Relaxed structures: MoCrC2

In MoCrC2, one Cr atom in 8 was replaced by V, Cu or Nb. All runs used one cell of 32 atoms, in which the atoms and the lattice relaxed.

MoCrC2 (P63/mmc), relaxed in PBEsol (VASP):
{"group": "P6_3/mmc", "cell": {"a": 2.813, "c": 10.798}, "sites": [["C", "4f", "1/3", "2/3", 0.6178], ["Cr", "2a", 0, 0, 0], ["Mo", "2b", 0, 0, 0.25]]}

V substituting for Cr in MoCrC2 (P63/mmc), 1 in 8, relaxed in PBEsol (VASP):
{"group": "P-3m1", "cell": {"a": 5.642, "c": 10.803}, "sites": [["C", "2d", "1/3", "2/3", 0.6184], ["C", "2d", "1/3", "2/3", 0.8827], ["C", "6i", 0.1667, 0.3335, 0.1176], ["C", "6i", 0.1687, 0.3374, 0.3808], ["Cr", "1a", 0, 0, 0], ["Cr", "3e", 0, 0.5, 0], ["Cr", "3f", 0, 0.5, 0.5], ["Mo", "2c", 0, 0, 0.2501], ["Mo", "6i", 0.0002, 0.5001, 0.2494], ["V", "1b", 0, 0, 0.5]]}

Cu substituting for Cr in MoCrC2 (P63/mmc), 1 in 8, spin-polarized, relaxed in PBEsol (VASP) (doubtful):
{"group": "P-3m1", "cell": {"a": 5.68, "c": 10.712}, "sites": [["C", "2d", "1/3", "2/3", 0.6167], ["C", "2d", "1/3", "2/3", 0.8833], ["C", "6i", 0.1665, 0.333, 0.1182], ["C", "6i", 0.1712, 0.3423, 0.3796], ["Cr", "1a", 0, 0, 0], ["Cr", "3e", 0, 0.5, 0], ["Cr", "3f", 0, 0.5, 0.5], ["Cu", "1b", 0, 0, 0.5], ["Mo", "2c", 0, 0, 0.2514], ["Mo", "6i", 0.0001, 0.5001, 0.7487]]}

Nb substituting for Cr in MoCrC2 (P63/mmc), 1 in 8, relaxed in PBEsol (VASP):
{"group": "P-3m1", "cell": {"a": 5.67, "c": 10.872}, "sites": [["C", "2d", "1/3", "2/3", 0.6195], ["C", "2d", "1/3", "2/3", 0.8842], ["C", "6i", 0.1671, 0.3341, 0.1167], ["C", "6i", 0.1734, 0.3468, 0.3761], ["Cr", "1a", 0, 0, 0], ["Cr", "3e", 0, 0.5, 0], ["Cr", "3f", 0, 0.5, 0.5], ["Mo", "2c", 0, 0, 0.2468], ["Mo", "6i", 0.0001, 0.5001, 0.2475], ["Nb", "1b", 0, 0, 0.5]]}
